Crystal record: SrTa2NbC6 (Cm)

This crystal was built from SrNb3O6 (R3m; itself made from BaNb3O6 by substitution) by replacing O by C, then replacing 66.7% of the Nb by Ta in an ordered pattern.

The DFT code relaxed the cell in PBE, with the DFT code's soft PAW datasets, plane waves to 420 eV, Gaussian smearing of 0.1 eV. A copy was also relaxed with the machine-learned potential PET-MAD-S 1.6.

Computing times, on virtual CPUs of a shared Intel Xeon (Granite Rapids) server
Method | k-points | One run
PBE | 10×10×10 | 5.2 min on 1 CPU
PET-MAD-S 1.6 | n/a | under 1 s on 1 CPU
One run is the wall time to compute the 10-atom cell from scratch, at fixed geometry with those k-points, plus any analysis of its bands, orbitals and charges, which differs between methods.

The density of states is a broadened average over interpolated bands, and can be 20% or more from the value at the Fermi level itself. The formation energy's elemental references include diamond-cubic C.

The crystal is monoclinic (Cm). Its primitive cell in fractional coordinates:
a, b, c = 3.342, 6.686, 6.735 Å; α, β, γ = 117.69°, 81.01°, 80.14°
C 0.4631 0.3777 0.2539
C 0.7211 0.745 0.1195
C 0.8265 0.8787 0.6274
C 0.8408 0.6223 0.8761
C 0.4661 0.255 0.3745
C 0.7052 0.1213 0.7488
Sr 0.1544 0 0.9989
Ta 0.8587 0.529 0.5323
Ta 0.3877 0.471 0.0032
Nb 0.382 0 0.4655

At 0 K, PET-MAD-S 1.6 finds no imaginary vibration in a supercell of 20 atoms. In PBE it is unstable against its elements.

Formation energy (eV/atom): PBE gives 0.105, PET-MAD-S 1.6 gives −0.036
Volume per atom (Å³): PBE gives 12.64, PET-MAD-S 1.6 gives 12.45
Bulk modulus (GPa): PET-MAD-S 1.6 gives 166
Density of states within 0.4 eV of E_F (states/eV per atom): PBE gives 0.36

It has no band gap in PBE, and the states at the Fermi level are mainly Ta d and Nb d.